Relaxed structures: SrLi2GeS2Se2

In SrLi2GeS2Se2, a fraction x of the Li atoms was replaced by Au. Every composition used one cell of 8 atoms with 2 of these sites, and the atoms and the lattice relaxed.

SrLi2GeS2Se2 (C2), relaxed in PBEsol (our DFT code):
{"group": "C2", "cell": {"a": 10.247, "b": 6.691, "c": 6.695, "beta": 130.13}, "sites": [["Ge", "2b", 0, 0.4861, 0.5], ["Li", "4c", 0.2495, 0.5006, 0.2661], ["S", "4c", 0.1663, 0.2988, 0.4702], ["Se", "4c", 0.1671, 0.6967, 0.8682], ["Sr", "2a", 0, 0.0069, 0]]}

SrLi2GeS2Se2 (C2), relaxed in rev-vdW-DF2 (VASP):
{"group": "C2", "cell": {"a": 10.34, "b": 6.744, "c": 6.748, "beta": 130.01}, "sites": [["Ge", "2b", 0, 0.486, 0.5], ["Li", "4c", 0.2495, 0.5006, 0.2665], ["S", "4c", 0.1661, 0.2976, 0.4688], ["Se", "4c", 0.1667, 0.6977, 0.8689], ["Sr", "2a", 0, 0.0076, 0]]}

SrLi2GeS2Se2 (C2), relaxed in HISS (our DFT code):
{"group": "C2", "cell": {"a": 10.353, "b": 6.693, "c": 6.695, "beta": 129.29}, "sites": [["Ge", "2b", 0, 0.4865, 0.5], ["Li", "4c", 0.2495, 0.501, 0.2665], ["S", "4c", 0.1616, 0.3008, 0.4679], ["Se", "4c", 0.1625, 0.6934, 0.8609], ["Sr", "2a", 0, 0.0085, 0]]}

SrLi2GeS2Se2 (C2), relaxed in AM05 (SIESTA):
{"group": "C2", "cell": {"a": 10.339, "b": 6.79, "c": 6.793, "beta": 130.16}, "sites": [["Ge", "2b", 0, 0.4852, 0.5], ["Li", "4c", 0.2494, 0.501, 0.2657], ["S", "4c", 0.1683, 0.2997, 0.4729], ["Se", "4c", 0.1681, 0.6961, 0.8685], ["Sr", "2a", 0, 0.0065, 0]]}

SrLiAuGeS2Se2 (P1), relaxed in rev-vdW-DF2 (VASP):
8
Lattice="2.3904 -5.6194 0.0824 6.4504 0.2138 -0.1842 -3.8779 2.1359 5.182" pbc="T T T"
Se 3.175 -0.379 0.618
Li 5.284 -3.216 1.007
S 3.377 -3.73 2.38
Ge 2.442 -1.714 2.518
S 0.144 -1.813 2.65
Au -0.324 -0.072 4.165
Se 3.228 -0.659 4.471
Sr 4.95 -3.216 5.055

SrLiAuGeS2Se2 (P1), relaxed in r2SCAN (our DFT code):
8
Lattice="2.3745 -5.6533 0.1258 6.4811 0.2478 -0.1712 -3.8735 2.0997 5.1795" pbc="T T T"
Se 3.157 -0.418 0.65
Li 5.321 -3.224 1.061
S 3.373 -3.712 2.399
Ge 2.454 -1.726 2.542
S 0.188 -1.806 2.663
Au -0.296 -0.108 4.197
Se 3.226 -0.7 4.474
Sr 4.938 -3.268 5.122

SrLiAuGeS2Se2 (P1), relaxed in HISS (our DFT code):
8
Lattice="2.3304 -5.6693 0.1399 6.4515 0.2864 -0.1881 -3.856 2.0699 5.1673" pbc="T T T"
Sr 8.704 -5.375 -0.027
Se 3.114 -0.419 0.649
Li 5.32 -3.24 1.099
S 3.344 -3.689 2.378
Ge 2.43 -1.719 2.521
S 0.191 -1.789 2.628
Au -0.324 -0.111 4.168
Se 3.182 -0.724 4.457

SrLiAuGeS2Se2 (P1), relaxed in HSE06 (VASP):
8
Lattice="2.3272 -5.6933 0.1452 6.4679 0.2979 -0.193 -3.8655 2.0681 5.1799" pbc="T T T"
Sr 6.392 0.299 -0.169
Se 3.126 -0.417 0.647
Li 5.297 -3.212 1.072
S 3.357 -3.713 2.39
Ge 2.437 -1.734 2.532
S 0.183 -1.802 2.637
Au -0.325 -0.125 4.184
Se 3.195 -0.732 4.48

SrLiAuGeS2Se2 (P1), relaxed in AM05 (SIESTA):
8
Lattice="2.3664 -5.6578 0.0692 6.4395 0.238 -0.1665 -3.8496 2.1583 5.1898" pbc="T T T"
Se 3.174 -0.389 0.634
Li 5.224 -3.177 0.984
S 3.363 -3.746 2.42
Ge 2.443 -1.724 2.535
S 0.156 -1.8 2.642
Au -0.324 -0.059 4.141
Se 3.25 -0.651 4.482
Sr -1.481 -3.456 5.249

SrAu2GeS2Se2 (C2), relaxed in PBEsol (our DFT code):
{"group": "C2", "cell": {"a": 9.83, "b": 8.192, "c": 6.458, "beta": 129.99}, "sites": [["Au", "4c", 0.1941, 0.5029, 0.2023], ["Ge", "2b", 0, 0.5019, 0.5], ["S", "4c", 0.1708, 0.3391, 0.4704], ["Se", "4c", 0.1939, 0.6717, 0.8922], ["Sr", "2a", 0, 0.956, 0]]}

SrAu2GeS2Se2 (C2), relaxed in r2SCAN (our DFT code) (doubtful: it relaxed to a cell whose proportions differ from the given one's by over 8%):
{"group": "C2", "cell": {"a": 9.569, "b": 8.779, "c": 6.504, "beta": 129.01}, "sites": [["Au", "4c", 0.2005, 0.5084, 0.1981], ["Ge", "2b", 0, 0.5087, 0.5], ["S", "4c", 0.1669, 0.3562, 0.4572], ["Se", "4c", 0.2039, 0.6618, 0.8894], ["Sr", "2a", 0, 0.9239, 0]]}

SrAu2GeS2Se2 (C2), relaxed in TM (VASP):
{"group": "C2", "cell": {"a": 9.766, "b": 8.356, "c": 6.406, "beta": 130.16}, "sites": [["Au", "4c", 0.1968, 0.5037, 0.2056], ["Ge", "2b", 0, 0.504, 0.5], ["S", "4c", 0.1652, 0.339, 0.4648], ["Se", "4c", 0.1949, 0.6716, 0.8916], ["Sr", "2a", 0, 0.9528, 0]]}

SrAu2GeS2Se2 (C2), relaxed in HISS (our DFT code):
{"group": "C2", "cell": {"a": 9.69, "b": 8.715, "c": 6.5, "beta": 129.04}, "sites": [["Au", "4c", 0.1986, 0.5055, 0.1992], ["Ge", "2b", 0, 0.5069, 0.5], ["S", "4c", 0.169, 0.3571, 0.4657], ["Se", "4c", 0.1959, 0.6594, 0.8851], ["Sr", "2a", 0, 0.9344, 0]]}

SrAu2GeS2Se2 (C2), relaxed in HSE06 (VASP) (doubtful: it relaxed to a cell whose proportions differ from the given one's by over 8%):
{"group": "C2", "cell": {"a": 9.559, "b": 8.936, "c": 6.501, "beta": 128.56}, "sites": [["Au", "4c", 0.2007, 0.5077, 0.1968], ["Ge", "2b", 0, 0.509, 0.5], ["S", "4c", 0.1688, 0.3609, 0.4602], ["Se", "4c", 0.2018, 0.658, 0.8859], ["Sr", "2a", 0, 0.9232, 0]]}

SrAu2GeS2Se2 (C2), relaxed in AM05 (SIESTA):
{"group": "C2", "cell": {"a": 9.875, "b": 8.382, "c": 6.534, "beta": 130.23}, "sites": [["Au", "4c", 0.1957, 0.5071, 0.2066], ["Ge", "2b", 0, 0.503, 0.5], ["S", "4c", 0.1683, 0.3417, 0.4655], ["Se", "4c", 0.2008, 0.6704, 0.894], ["Sr", "2a", 0, 0.9441, 0]]}
